Relaxed structures: MoAlB

The amount of Ga in MoAlB was varied, by putting it in place of one Al atom in cells of 30 and 12 atoms. In each cell the atoms and the lattice relaxed.

Ga substituting for Al in MoAlB (Cmcm), 10% Ga, relaxed in r2SCAN (VASP):
30
Lattice="3.2067 0 -6.2035 6.4128 0 3.1014 1.6034 -6.9763 -3.1018" pbc="T T T"
Mo 4.815 -5.725 -8.53
B 6.412 -6.506 -6.979
Mo 4.81 -5.721 -5.425
Mo 8.016 -5.721 -5.432
Al 4.812 -2.776 -5.445
Al 8.015 -2.776 -5.411
B 4.812 -0.474 -5.429
B 3.208 -6.507 -3.879
B 6.415 -6.506 -3.878
B 9.62 -6.51 -3.878
Al 3.213 -4.196 -3.873
Al 6.407 -4.195 -3.871
Al 9.62 -4.21 -3.878
Mo 6.415 -1.252 -3.877
Mo 3.205 -1.25 -3.88
Mo 4.81 -5.741 -2.326
Mo 8.012 -5.725 -2.327
Al 1.589 -2.775 -2.329
Ga 4.81 -2.795 -2.326
Al 8.031 -2.775 -2.324
B 1.603 -0.471 -2.328
B 8.016 -0.471 -2.325
B 4.81 -0.45 -2.326
B 6.412 -6.507 -0.774
Al 3.213 -4.195 -0.782
Al 6.407 -4.196 -0.78
Mo 3.205 -1.252 -0.776
Mo 6.414 -1.25 -0.773
B 4.807 -0.474 0.776
Mo 6.413 -1.244 2.326

Ga substituting for Al in MoAlB (Cmcm), 10% Ga, relaxed in PBEsol (VASP):
30
Lattice="3.1874 0 -6.1928 6.3748 0 3.0964 1.5937 -6.9756 -3.0964" pbc="T T T"
Mo 4.785 -5.731 -8.515
B 6.373 -6.507 -6.967
Mo 4.781 -5.726 -5.416
Mo 7.968 -5.726 -5.422
Al 4.784 -2.771 -5.435
Al 7.966 -2.771 -5.402
B 4.783 -0.472 -5.419
B 3.189 -6.509 -3.872
B 6.377 -6.507 -3.871
B 9.562 -6.512 -3.871
Al 3.195 -4.201 -3.865
Al 6.367 -4.2 -3.862
Al 9.562 -4.216 -3.871
Mo 3.187 -1.244 -3.872
Mo 6.376 -1.246 -3.869
Mo 4.781 -5.748 -2.322
Mo 7.964 -5.731 -2.323
Al 1.579 -2.769 -2.325
Ga 4.781 -2.783 -2.322
Al 7.984 -2.769 -2.319
B 1.594 -0.469 -2.324
B 7.968 -0.469 -2.321
B 4.781 -0.448 -2.322
B 6.373 -6.509 -0.772
Al 3.195 -4.2 -0.783
Al 6.367 -4.201 -0.78
Mo 3.186 -1.246 -0.776
Mo 6.375 -1.244 -0.772
B 4.78 -0.472 0.775
Mo 6.375 -1.238 2.322

Ga substituting for Al in MoAlB (Cmcm), 25% Ga, relaxed in r2SCAN (VASP):
12
Lattice="-3.2156 -0.0001 -3.1042 3.2156 0.0001 -3.1042 -1.6081 -6.9522 0" pbc="T T T"
Mo -1.609 -5.717 -5.432
B -3.216 -6.485 -3.882
B 0 -6.485 -3.878
Al -3.216 -4.176 -3.881
Al 0 -4.176 -3.88
Mo 0 -1.245 -3.878
Mo -1.608 -5.694 -2.328
Al -1.609 -2.764 -2.328
Ga 1.609 -2.798 -2.328
B -1.609 -0.47 -2.328
B 1.609 -0.458 -2.328
Mo 0 -1.245 -0.778

Ga substituting for Al in MoAlB (Cmcm), 25% Ga, relaxed in PBEsol (VASP):
12
Lattice="-3.1971 -0.0001 -3.097 3.1971 0.0001 -3.097 -1.5988 -6.9506 0" pbc="T T T"
Mo -1.599 -5.721 -5.42
B -3.197 -6.485 -3.873
B 0 -6.485 -3.87
Al -3.197 -4.179 -3.872
Al 0 -4.179 -3.871
Mo 0 -1.241 -3.869
Mo -1.599 -5.699 -2.323
Al -1.6 -2.759 -2.323
Ga 1.6 -2.789 -2.323
B -1.6 -0.469 -2.323
B 1.6 -0.457 -2.323
Mo 0 -1.241 -0.777
